Relaxed structures: SnSi3Se8

In SnSi3Se8, every Se atom was replaced by O, S or Te. Each began in the structure of SnSi3Se8, and the atoms and the lattice relaxed within its symmetry.

SnSi3Se8 (C2), relaxed in N12 (VASP):
{"group": "C2", "cell": {"a": 8.447, "b": 9.292, "c": 8.483, "beta": 90.09}, "sites": [["Se", "4c", 0.0115, 0.6267, 0.7626], ["Se", "4c", 0.0233, 0.1311, 0.2306], ["Se", "4c", 0.2334, 0.8851, 0.9847], ["Se", "4c", 0.2395, 0.8567, 0.522], ["Si", "2a", 0, 0.0069, 0], ["Si", "4c", 0.2405, 0.7502, 0.7607], ["Sn", "2b", 0, 0.4936, 0.5]]}

SnSi3O8 (C2), relaxed in HSE06 (our DFT code):
{"group": "C2", "cell": {"a": 7.278, "b": 7.463, "c": 7.324, "beta": 90.17}, "sites": [["O", "4c", 0.0618, 0.3879, 0.2826], ["O", "4c", 0.0989, 0.8518, 0.8507], ["O", "4c", 0.1537, 0.0998, 0.0972], ["O", "4c", 0.2087, 0.6625, 0.5701], ["Si", "2a", 0, 0.9771, 0], ["Si", "4c", 0.2269, 0.25, 0.2375], ["Sn", "2b", 0, 0.519, 0.5]]}

SnSi3O8 (C2), relaxed in PBEsol (VASP):
{"group": "C2", "cell": {"a": 7.241, "b": 7.454, "c": 7.272, "beta": 90.2}, "sites": [["O", "4c", 0.0563, 0.3879, 0.2767], ["O", "4c", 0.0929, 0.8516, 0.8435], ["O", "4c", 0.16, 0.0996, 0.092], ["O", "4c", 0.2156, 0.6627, 0.563], ["Si", "2a", 0, 0.9769, 0], ["Si", "4c", 0.2268, 0.25, 0.2387], ["Sn", "2b", 0, 0.5192, 0.5]]}

SnSi3O8 (C2), relaxed in r2SCAN (our DFT code):
{"group": "C2", "cell": {"a": 7.196, "b": 7.425, "c": 7.227, "beta": 90.19}, "sites": [["O", "4c", 0.0573, 0.3881, 0.2759], ["O", "4c", 0.0915, 0.852, 0.8424], ["O", "4c", 0.1611, 0.1002, 0.09], ["O", "4c", 0.2161, 0.6615, 0.5645], ["Si", "2a", 0, 0.9773, 0], ["Si", "4c", 0.2271, 0.2501, 0.2376], ["Sn", "2b", 0, 0.5188, 0.5]]}

SnSi3O8 (C2), relaxed in N12 (VASP):
{"group": "C2", "cell": {"a": 7.335, "b": 7.436, "c": 7.399, "beta": 90.24}, "sites": [["O", "4c", 0.0647, 0.3915, 0.2866], ["O", "4c", 0.1148, 0.8464, 0.8677], ["O", "4c", 0.1373, 0.0949, 0.1137], ["O", "4c", 0.2025, 0.6698, 0.5745], ["Si", "2a", 0, 0.972, 0], ["Si", "4c", 0.2223, 0.2498, 0.2373], ["Sn", "2b", 0, 0.5231, 0.5]]}

SnSi3S8 (C2), relaxed in HSE06 (our DFT code):
{"group": "C2", "cell": {"a": 8.077, "b": 8.884, "c": 8.12, "beta": 90.1}, "sites": [["S", "4c", 0.0177, 0.6238, 0.7595], ["S", "4c", 0.028, 0.133, 0.2238], ["S", "4c", 0.2274, 0.8854, 0.9798], ["S", "4c", 0.2438, 0.8571, 0.5283], ["Si", "2a", 0, 0.0075, 0], ["Si", "4c", 0.2398, 0.7501, 0.762], ["Sn", "2b", 0, 0.4936, 0.5]]}

SnSi3S8 (C2), relaxed in PBEsol (VASP):
{"group": "C2", "cell": {"a": 7.921, "b": 8.821, "c": 7.958, "beta": 90.1}, "sites": [["S", "4c", 0.0114, 0.6239, 0.7667], ["S", "4c", 0.0226, 0.133, 0.2304], ["S", "4c", 0.2333, 0.8854, 0.9854], ["S", "4c", 0.2359, 0.857, 0.5221], ["Si", "2a", 0, 0.0079, 0], ["Si", "4c", 0.2392, 0.7501, 0.7615], ["Sn", "2b", 0, 0.4932, 0.5]]}

SnSi3S8 (C2), relaxed in r2SCAN (our DFT code):
{"group": "C2", "cell": {"a": 8.025, "b": 8.891, "c": 8.063, "beta": 90.11}, "sites": [["S", "4c", 0.0158, 0.6235, 0.7624], ["S", "4c", 0.0263, 0.1333, 0.2259], ["S", "4c", 0.2291, 0.8853, 0.9816], ["S", "4c", 0.2404, 0.8573, 0.5263], ["Si", "2a", 0, 0.0078, 0], ["Si", "4c", 0.2392, 0.7501, 0.7617], ["Sn", "2b", 0, 0.4932, 0.5]]}

SnSi3S8 (C2), relaxed in N12 (VASP):
{"group": "C2", "cell": {"a": 7.997, "b": 8.808, "c": 8.042, "beta": 90.11}, "sites": [["S", "4c", 0.0179, 0.6242, 0.7604], ["S", "4c", 0.0287, 0.1332, 0.223], ["S", "4c", 0.2268, 0.8858, 0.9793], ["S", "4c", 0.243, 0.8561, 0.5288], ["Si", "2a", 0, 0.0078, 0], ["Si", "4c", 0.2395, 0.7502, 0.7623], ["Sn", "2b", 0, 0.4933, 0.5]]}

SnSi3Te8 (C2), relaxed in PBEsol (VASP):
{"group": "C2", "cell": {"a": 8.876, "b": 10.258, "c": 8.864, "beta": 90.0}, "sites": [["Si", "2a", 0, 0.9938, 0], ["Si", "4c", 0.2414, 0.25, 0.2437], ["Sn", "2b", 0, 0.5061, 0.5], ["Te", "4c", 0.0021, 0.3733, 0.774], ["Te", "4c", 0.0093, 0.8706, 0.7527], ["Te", "4c", 0.2282, 0.1405, 0.4966], ["Te", "4c", 0.2481, 0.1157, 0.0041]]}

SnSi3Te8 (C2), relaxed in r2SCAN (our DFT code):
{"group": "C2", "cell": {"a": 9.237, "b": 10.196, "c": 9.239, "beta": 90.04}, "sites": [["Si", "2a", 0, 0.0057, 0], ["Si", "4c", 0.2425, 0.7501, 0.7578], ["Sn", "2b", 0, 0.4943, 0.5], ["Te", "4c", 0.0077, 0.6269, 0.7631], ["Te", "4c", 0.0174, 0.1294, 0.2372], ["Te", "4c", 0.2387, 0.8838, 0.9886], ["Te", "4c", 0.2388, 0.8598, 0.5146]]}

SnSi3Te8 (C2), relaxed in N12 (VASP):
{"group": "C2", "cell": {"a": 9.178, "b": 10.058, "c": 9.184, "beta": 90.04}, "sites": [["Si", "2a", 0, 0.0061, 0], ["Si", "4c", 0.2421, 0.7502, 0.7587], ["Sn", "2b", 0, 0.4939, 0.5], ["Te", "4c", 0.0071, 0.6284, 0.7636], ["Te", "4c", 0.0189, 0.129, 0.2368], ["Te", "4c", 0.2381, 0.8578, 0.5155], ["Te", "4c", 0.2381, 0.8845, 0.9885]]}

SnSi3S8 (C2), held on the lattice of SnSi3Se8, relaxed in HSE06 (our DFT code):
{"group": "C2", "cell": {"a": 8.507, "b": 9.374, "c": 8.535, "beta": 90.09}, "sites": [["S", "4c", 0.0303, 0.6275, 0.7441], ["S", "4c", 0.041, 0.1315, 0.2094], ["S", "4c", 0.2145, 0.885, 0.9679], ["S", "4c", 0.2384, 0.3555, 0.4581], ["Si", "2a", 0, 0.006, 0], ["Si", "4c", 0.2413, 0.75, 0.7634], ["Sn", "2b", 0, 0.4949, 0.5]]}

SnSi3S8 (C2), held on the lattice of SnSi3Se8, relaxed in PBEsol (VASP):
{"group": "C2", "cell": {"a": 8.306, "b": 9.34, "c": 8.327, "beta": 90.08}, "sites": [["S", "4c", 0.0229, 0.6283, 0.7515], ["S", "4c", 0.0354, 0.1313, 0.2165], ["S", "4c", 0.2209, 0.8851, 0.9739], ["S", "4c", 0.2466, 0.355, 0.4652], ["Si", "2a", 0, 0.0063, 0], ["Si", "4c", 0.2406, 0.75, 0.763], ["Sn", "2b", 0, 0.4944, 0.5]]}

SnSi3S8 (C2), held on the lattice of SnSi3Se8, relaxed in r2SCAN (our DFT code):
{"group": "C2", "cell": {"a": 8.453, "b": 9.394, "c": 8.478, "beta": 90.09}, "sites": [["S", "4c", 0.0283, 0.6273, 0.7471], ["S", "4c", 0.0392, 0.1317, 0.2114], ["S", "4c", 0.2163, 0.885, 0.9697], ["S", "4c", 0.2416, 0.3555, 0.46], ["Si", "2a", 0, 0.0063, 0], ["Si", "4c", 0.2409, 0.75, 0.7634], ["Sn", "2b", 0, 0.4945, 0.5]]}

SnSi3S8 (C2), held on the lattice of SnSi3Se8, relaxed in N12 (VASP):
{"group": "C2", "cell": {"a": 8.447, "b": 9.292, "c": 8.484, "beta": 90.1}, "sites": [["S", "4c", 0.0308, 0.6288, 0.7435], ["S", "4c", 0.0428, 0.1315, 0.2074], ["S", "4c", 0.2129, 0.8851, 0.9667], ["S", "4c", 0.2379, 0.3542, 0.4563], ["Si", "2a", 0, 0.0062, 0], ["Si", "4c", 0.2409, 0.75, 0.7641], ["Sn", "2b", 0, 0.4945, 0.5]]}
